Computed properties of PbGe3S4 (Pmmm)

PbGe3S4 was modelled from SnGe3Te4 (Pmmm) by replacing Te by S, then replacing Sn by Pb.

How was it computed?
Structure relaxed by PBEsol in the program VASP. Relaxed separately: the machine-learned potential SevenNet-0.

Computing times, on virtual CPUs of a shared Intel Xeon server
Method | k-points | One run
PBEsol (VASP) | 9×7×5 | not given
r2SCAN (GPAW) | 9×7×5 | 2.9 min on 8 CPUs
HSE06 (VASP) | 8×6×4 | not given
SevenNet-0 | n/a | under 1 s on 1 CPU
One run is the wall time to compute the 8-atom cell from scratch, at fixed geometry with those k-points, plus any analysis of its bands, orbitals and charges, which differs between methods. HSE06 (VASP) takes its exact exchange from every second k-point along each axis.

A machine-learned potential finds that this structure, once disturbed, distorts and gains at least 61 meV per atom. The formation energy's elemental references include the S8 molecule. The density of states is a broadened average over interpolated bands, and can be 20% or more from the value at the Fermi level itself.

Where are the atoms?
The crystal is orthorhombic (Pmmm). Its primitive cell in extended XYZ format, in Å:
8
Lattice="3.8645 0 0 0 5.5184 0 0 0 7.8098" pbc="T T T"
Ge 0 0 3.905
Ge 1.932 2.759 2.005
Ge 1.932 2.759 5.804
Pb 0 0 0
S 0 2.759 0
S 0 2.759 3.905
S 1.932 0 2.125
S 1.932 0 5.685

What is known of its stability?
At 0 K, SevenNet-0 finds it unstable, with imaginary vibration at the zone centre (down to 194i cm⁻¹).

What does the calculation predict?
Method | Formation energy (eV/atom) | Volume per atom (Å³) | Density of states at E_F (states/eV per atom)
PBEsol | −0.295 | 20.82 | 0.02
SevenNet-0 | −0.217 | 21.91 | n/a

It has no band gap in PBEsol. It has none in HSE06 either.